Computed properties of LaSc2RuO6 (R3)

LaSc2RuO6 was derived from LaSc2BiO6 (R3; itself made from BiFeO3 by substitution) by replacing Bi by Ru.

How was it computed?
Structure relaxed by PBEsol in our DFT code. Relaxed separately: the machine-learned potential MACE-MPA-0+D3(BJ).

Computing times, on virtual CPUs of a shared Intel Xeon (Granite Rapids) server
Method | k-points | One run
PBEsol (our DFT code) | 5×5×5 | 2.2 min on 1 CPU
HSE06 (VASP) | 3×3×3 | not given
MACE-MPA-0+D3(BJ) | n/a | 1.2 s on 1 CPU
One run is the wall time to compute the 10-atom cell from scratch, at fixed geometry with those k-points, plus any analysis of its bands, orbitals and charges, which differs between methods.

PBEsol often misses the gap of magnetic compounds like this one. Bulk LaSc2RuO6 was computed with parallel spins. At its relaxed geometry under PBEsol, the lower of two antiparallel starts ends about 25 meV per magnetic atom higher, and no other order was tried.

What does the calculation predict?
Formation energy (eV/atom): PBEsol gives −2.751, MACE-MPA-0+D3(BJ) gives −2.898
Spin moment per atom (μB): PBEsol gives 0.10
Volume per atom (Å³): PBEsol gives 12.36, MACE-MPA-0+D3(BJ) gives 12.64
Bulk modulus (GPa): PBEsol gives 159, MACE-MPA-0+D3(BJ) gives 131
Shear modulus (GPa): PBEsol gives 42, MACE-MPA-0+D3(BJ) gives 42

It has no band gap in PBEsol.

What is known of its stability?
At 0 K, PBEsol finds no imaginary vibration at the zone centre, though MACE-MPA-0+D3(BJ) finds a vibration that is very soft or unstable.

Where are the atoms?
data_LaSc2RuO6
_symmetry_space_group_name_H-M 'R3'
_symmetry_Int_Tables_number 146
_cell_length_a 5.444
_cell_length_b 5.444
_cell_length_c 14.449
_cell_angle_alpha 90
_cell_angle_beta 90
_cell_angle_gamma 120
loop_
_atom_site_label
_atom_site_fract_x
_atom_site_fract_y
_atom_site_fract_z
O1 0.3445 0.3235 0.2117
O2 0.0251 0.4247 0.0501
Sc1 0 0 0.7937
Sc2 0 0 0.2738
La1 0 0 0.0176
Ru1 0 0 0.4756